Relaxed structures: Bi2Sb2Se3Te3

Sheets with different numbers of (001) layers were taken from layered Bi2Sb2Se3Te3, stacked as in the bulk. Indices refer to the conventional cell of the ordered crystal (Pm). Each sheet stands free in vacuum, and its atoms and in-plane lattice relaxed.

A sheet of Bi2Sb2Se3Te3 (Pm), 1 layer, relaxed in PBE+D3(BJ) (GPAW):
10
Lattice="4.17 0 0 0 7.2315 0 0 0 20.391" pbc="T T F"
Se 2.085 1.076 6.495
Se 0 4.922 6.663
Bi 0 2.351 8.021
Sb 2.085 6.089 8.136
Se 0 0.018 10.031
Te 2.085 3.598 10.058
Sb 2.085 1.145 11.917
Bi 0 4.895 12.084
Te 0 2.327 13.683
Te 2.085 6.121 13.899

A sheet of Bi2Sb2Se3Te3 (Pm), 2 layers, relaxed in PBE+D3(BJ) (GPAW):
20
Lattice="4.1832 0 0 0 7.2466 0 0 0 30.1943" pbc="T T F"
Se 2.092 1.045 6.52
Se 0 4.904 6.689
Bi 0 2.322 8.045
Sb 2.092 6.073 8.149
Se 0 7.237 10.04
Te 2.092 3.574 10.074
Sb 2.092 1.121 11.915
Bi 0 4.874 12.104
Te 0 2.3 13.68
Te 2.092 6.1 13.918
Se 2.092 3.481 16.277
Se 0 0.059 16.468
Bi 0 4.737 17.825
Sb 2.092 1.243 17.945
Se 0 2.398 19.818
Te 2.092 5.994 19.841
Sb 2.092 3.536 21.706
Bi 0 0.049 21.863
Te 0 4.719 23.458
Te 2.092 1.272 23.674
